Computed properties of InAlS2Se (Cmc21)

The starting structure is a calculated one, made by putting other elements into a structure from the Materials Project or the Crystallography Open Database and relaxing it with the learned potential PET-OMat.

Method
The geometry is from HSE06+D3 (VASP, 450 eV cutoff) under symmetry constraints. Values from r2SCAN+D3(BJ) (VASP) and the machine-learned potential PET-OMAD-S+D3(BJ) follow a separate relaxation.

Computing times, on virtual CPUs of a shared AMD EPYC server
Method | k-points | One run
HSE06+D3 (VASP) | 4×3×4 | 20 min on 16 CPUs
r2SCAN+D3(BJ) (VASP) | 6×4×6 | 4 min on 2 CPUs
revTPSS (VASP) | 6×4×6 | 2.9 min on 4 CPUs
SCAN+rVV10 (VASP) | 6×4×6 | 3.2 min on 4 CPUs
HSE12 (VASP) | 4×3×4 | 26 min on 16 CPUs
G0W0@PBE (VASP) | 5×3×5 | 32 min on 16 CPUs
PET-OMAD-S+D3(BJ) | n/a | under 1 s on 1 CPU
One run is the wall time to compute the 10-atom cell from scratch, at fixed geometry with those k-points, plus any analysis of its bands, orbitals and charges, which differs between methods. Semilocal runs correct the energies, forces and stresses of HSE06+D3 (VASP) and HSE12 (VASP) for a coarse k-mesh, and a single run's time leaves them out.

The formation energy's elemental references include the S8 molecule. HSE06+D3 (VASP): In tests on layered crystals, this functional mostly had a layer's own lattice within 1%, but put the layers 2 to 3% too far apart. The HSE06+D3 k-mesh is coarse, which can put its gap about 0.05 eV off.

Structure
data_InAlS2Se
_symmetry_space_group_name_H-M 'Cmc21'
_symmetry_Int_Tables_number 36
_cell_length_a 3.839
_cell_length_b 19.879
_cell_length_c 6.184
_cell_angle_alpha 90
_cell_angle_beta 90
_cell_angle_gamma 90
loop_
_atom_site_label
_atom_site_fract_x
_atom_site_fract_y
_atom_site_fract_z
Al1 0 0.6205 0.4441
S1 0 0.7204 0.2622
S2 0 0.387 0.3014
Se1 0 0.0647 0.2955
In1 0 0.1694 0.0014

Properties
Property | Method and value
Band gap (eV) | HSE06+D3 gives 2.67, r2SCAN+D3(BJ) gives 2.12
Formation energy (eV/atom) | r2SCAN+D3(BJ) gives −0.994, PET-OMAD-S+D3(BJ) gives −0.815
Volume per atom (Å³) | HSE06+D3 gives 23.59, r2SCAN+D3(BJ) gives 23.26, PET-OMAD-S+D3(BJ) gives 21.99
Bulk modulus (GPa) | PET-OMAD-S+D3(BJ) gives 36

In HSE06+D3 the gap is indirect. Rev-vdW-DF2 in the program Quantum ESPRESSO disagrees on the band gap, giving 1.37 eV.

Stability
At 0 K, PET-OMAD-S+D3(BJ) finds no imaginary vibration in a supercell of 80 atoms.